Monoclinic Al2In3GaN2As4 from first principles

Al2In3GaN2As4 was built from In5GaN2As4 (Cm; itself made from InAs by substitution) by replacing 40% of the In by Al in an ordered pattern.

r2SCAN: meta-GGA DFT (VASP), gave the structure
PBEsol: plane-wave DFT (VASP), relaxed for itself
PET-OMAD-S: machine-learned potential, relaxed for itself

Computing times, on virtual CPUs of a shared Intel Xeon server
Method | k-points | One run
r2SCAN (VASP) | 8×5×8 | 4.3 min on 8 CPUs
PBEsol (VASP) | 8×5×8 | 3.1 min on 6 CPUs
HSE06 (VASP) | 5×3×5 | 37 min on 16 CPUs
PET-OMAD-S | n/a | under 1 s on 1 CPU
One run is the wall time to compute the 12-atom cell from scratch, at fixed geometry with those k-points, plus any analysis of its bands, orbitals and charges, which differs between methods.

The density of states is a broadened average over interpolated bands, and can be 20% or more from the value at the Fermi level itself.

Formation energy (eV/atom): r2SCAN gives −0.166, PBEsol gives −0.057, PET-OMAD-S gives −0.065
Volume per atom (Å³): r2SCAN gives 20.80, PBEsol gives 20.53, PET-OMAD-S gives 20.52
Bulk modulus (GPa): PET-OMAD-S gives 69
Density of states within 0.4 eV of E_F (states/eV per atom): r2SCAN gives 0.17, PBEsol gives 0.23

It has no band gap in r2SCAN.

At 0 K, PET-OMAD-S finds no imaginary vibration in a supercell of 48 atoms.

The crystal is monoclinic (Cm). Its primitive cell in extended XYZ format, in Å:
12
Lattice="0 0 -3.8122 -0.0538 -6.8989 0 -9.4649 3.3552 1.9061" pbc="T T T"
N -6.277 2.11 0
N -3.325 1.108 -1.906
Ga -5.425 1.299 -1.906
As -0.049 -0.197 0
As -9.432 0.088 0
As -6.199 -1.04 -1.906
As -3.2 -2.164 0
Al -8.234 2.195 0
Al -2.723 0.3 0
In -8.693 -1.37 -1.906
In -5.682 -2.683 0
In -2.484 -3.709 -1.906